Orthorhombic Pb2LaNbS2O4 from first principles

Pb2LaNbS2O4 was derived from Pb2BiNbO6 (Pmm2; itself made from PbTiO3 by substitution) by replacing Bi by La, then replacing 33.3% of the O by S in an ordered pattern.

The DFT code relaxed the cell in PBEsol, with the DFT code's soft PAW datasets, plane waves to 420 eV, Gaussian smearing of 0.02 eV. A copy was also relaxed with the machine-learned potential MACE-MPA-0.

Computing times, on virtual CPUs of a shared Intel Xeon (Granite Rapids) server
Method | k-points | One run
PBEsol | 7×4×5 | 1.7 min on 1 CPU
MACE-MPA-0 | n/a | under 1 s on 1 CPU
One run is the wall time to compute the 10-atom cell from scratch, at fixed geometry with those k-points, plus any analysis of its bands, orbitals and charges, which differs between methods.

A machine-learned potential finds that this structure, once disturbed, distorts and gains at least 173 meV per atom. Spin-orbit coupling is left out of the properties listed below, though the crystal holds Pb. The formation energy's elemental references include the S8 molecule.

Property | Method and value
Band gap (eV) | PBEsol gives 1.33
Formation energy (eV/atom) | PBEsol gives −1.634, MACE-MPA-0 gives −1.731
Volume per atom (Å³) | PBEsol gives 20.71, MACE-MPA-0 gives 21.93
Harmonic-mean electron mass (m_e) | PBEsol gives 0.417

In PBEsol the gap is indirect; the valence edge is mainly S p and O p.

At 0 K, MACE-MPA-0 finds it unstable, with imaginary vibration at the zone centre (down to 159i cm⁻¹).

The crystal is orthorhombic (Pmm2). Its primitive cell in JSON:
{"lattice_angstrom": [[0.0, 4.1605, 0.0], [0.0, 0.0, 7.8234], [6.3637, 0.0, 0.0]], "species": ["O", "O", "O", "O", "S", "S", "Nb", "Pb", "Pb", "La"], "fractional": [[0.5, 0.7141, 0.5917], [0.5, 0.0, 0.9487], [0.5, 0.2859, 0.5917], [0.0, 0.5, 0.528], [0.0, 0.0, 0.5273], [0.5, 0.5, 0.1034], [0.5, 0.5, 0.4657], [0.0, 0.749, 0.7987], [0.0, 0.251, 0.7987], [0.5, 0.0, 0.2656]]}